Relaxed structures: AsTaO4

Hydrostatic pressure was applied to AsTaO4. The atoms and the lattice relaxed at each pressure.

AsTaO4 (Cmmm), at 1.5 GPa, relaxed in PBEsol (VASP):
{"group": "Cmmm", "cell": {"a": 6.713, "b": 6.866, "c": 3.102}, "sites": [["As", "2c", 0, 0.5, 0.5], ["O", "4g", 0.2082, 0.5, 0], ["O", "4j", 0, 0.1879, 0.5], ["Ta", "2a", 0, 0, 0]]}

AsTaO4 (Cmmm), at 3 GPa, relaxed in PBEsol (VASP):
{"group": "Cmmm", "cell": {"a": 6.695, "b": 6.836, "c": 3.097}, "sites": [["As", "2c", 0, 0.5, 0.5], ["O", "4g", 0.208, 0.5, 0], ["O", "4j", 0, 0.1887, 0.5], ["Ta", "2a", 0, 0, 0]]}

AsTaO4 (Cmmm), at 4.5 GPa, relaxed in PBEsol (VASP):
{"group": "Cmmm", "cell": {"a": 6.678, "b": 6.809, "c": 3.093}, "sites": [["As", "2c", 0, 0.5, 0.5], ["O", "4g", 0.2078, 0.5, 0], ["O", "4j", 0, 0.1893, 0.5], ["Ta", "2a", 0, 0, 0]]}
